Relaxed structures: GaAl2P3

The Al and Ga atoms of GaAl2P3 were arranged in different patterns on the sites that they share. All patterns used one cell of 12 atoms with 6 of these sites, and the atoms and the lattice relaxed.

GaAl2P3 (Cc), relaxed in PBE (VASP):
{"group": "Cc", "cell": {"a": 6.744, "b": 11.679, "c": 6.744, "beta": 109.48}, "sites": [["Al", "4a", 0.4165, 0.4167, 0], ["Al", "4a", 0.417, 0.2501, 0.5], ["Ga", "4a", 0.4168, 0.0832, 0.9998], ["P", "4a", 0.2912, 0.0837, 0.6243], ["P", "4a", 0.2916, 0.2503, 0.1254], ["P", "4a", 0.2926, 0.4167, 0.6254]]}

GaAl2P3 (Cm), relaxed in PBE (VASP):
{"group": "Cm", "cell": {"a": 6.743, "b": 11.68, "c": 6.743, "beta": 109.47}, "sites": [["Al", "2a", 0.1665, 0, 0.9997], ["Al", "2a", 0.167, 0.5, 0.5007], ["Al", "4b", 0.1667, 0.3333, 0.9997], ["Ga", "4b", 0.1667, 0.1667, 0.5001], ["P", "2a", 0.2918, 0.5, 0.8753], ["P", "2a", 0.2924, 0, 0.3744], ["P", "4b", 0.2911, 0.3337, 0.3744], ["P", "4b", 0.292, 0.1667, 0.876]]}
